Cubic Sr7Ca from first principles

Sr7Ca was modelled from Sr (Fm-3m) by replacing 12.5% of the Sr by Ca in an ordered pattern.

We optimised the atoms and lattice with plane-wave PBE in GPAW, keeping the symmetry. For comparison we relaxed it with the machine-learned potential MACE-MPA-0.

Computing times, on virtual CPUs of a shared server
Method | k-points | One run
PBE (GPAW) | 6×6×6 | 5.6 min on 2 CPUs
MACE-MPA-0 | n/a | under 1 s on 1 CPU
One run is the wall time to compute the 8-atom cell from scratch, at fixed geometry with those k-points, plus any analysis of its bands, orbitals and charges, which differs between methods.

The crystal is cubic (Fm-3m). Its primitive cell in extended XYZ format, in Å:
8
Lattice="0 5.9651 5.9651 5.9651 0 5.9651 5.9651 5.9651 0" pbc="T T T"
Ca 0 0 0
Sr 2.983 2.983 0
Sr 2.983 0 2.983
Sr 5.965 2.983 2.983
Sr 0 2.983 2.983
Sr 2.983 5.965 2.983
Sr 2.983 2.983 5.965
Sr 5.965 5.965 5.965

At 0 K, local-orbital PBE in the program SIESTA finds almost no stiffness against one strain. Its PBE energy of mixing from Sr and Ca in the Fm-3m structure is +9 meV/atom.

Property | PBE | MACE-MPA-0
Formation energy (eV/atom) | 0.009 | 0.009
Volume per atom (Å³) | 53.06 | 53.41
Bulk modulus (GPa) | 13 | 13
Shear modulus (GPa) | 6 | 7
Debye temperature from elasticity (K) | 137 | 146

It has no band gap in PBE. Local-orbital PBE in the program SIESTA disagrees on the volume per atom, giving 48.17 Å³.